Crystal record: Mg2Pd3Sn2 (R3m)

The starting structure is a calculated one from the Open Quantum Materials Database.

r2SCAN: meta-GGA DFT (our DFT code), gave the structure
PBEsol: plane-wave DFT (our DFT code), relaxed for itself
PET-OMat-S: machine-learned potential, relaxed for itself

Computing times, on virtual CPUs of a shared AMD EPYC server
Method | k-points | One run
r2SCAN (our DFT code) | 9×9×9 | 2.4 min on 1 CPU
r2SCAN (VASP) | 9×9×9 | not given
PBEsol (our DFT code) | 9×9×9 | 69 s on 1 CPU
r2SCAN+SOC (our DFT code) | 9×9×9 | 4 min on 2 CPUs
HSE06 (our DFT code) | 9×9×9 | 2.7 min on 12 CPUs
PET-OMat-S | n/a | under 1 s on 1 CPU
One run is the wall time to compute the 7-atom cell from scratch, at fixed geometry with those k-points, plus any analysis of its bands, orbitals and charges, which differs between methods.

The density of states is a broadened average over interpolated bands, and can be 20% or more from the value at the Fermi level itself.

The crystal is trigonal, R3m (No. 160, hexagonal axes), with a = 4.514 Å, c = 21.903 Å. Its sites are Mg 3a (0, 0, 0.9999), 3a (0, 0, 0.5095); Pd 3a (0, 0, 0.8766), 3a (0, 0, 0.3814), 3a (0, 0, 0.1289); Sn 3a (0, 0, 0.7510), 3a (0, 0, 0.2567).

At 0 K, PBEsol finds no imaginary vibration at the zone centre.

Formation energy (eV/atom): r2SCAN gives −0.645, PBEsol gives −0.662, PET-OMat-S gives −0.641
Volume per atom (Å³): r2SCAN gives 18.41, PBEsol gives 18.14, PET-OMat-S gives 18.99
Bulk modulus (GPa): PBEsol gives 105, PET-OMat-S gives 89
Density of states at E_F (states/eV per atom): r2SCAN gives 0.37, PBEsol gives 0.38
Shear modulus (GPa): PBEsol gives 35, PET-OMat-S gives 35
Debye temperature from elasticity (K): PBEsol gives 268, PET-OMat-S gives 269
Highest phonon at Γ (cm⁻¹): PBEsol gives 268, PET-OMat-S gives 250

It has no band gap in r2SCAN, and the states at the Fermi level are mainly Sn p and Pd d. It has none in HSE06 either.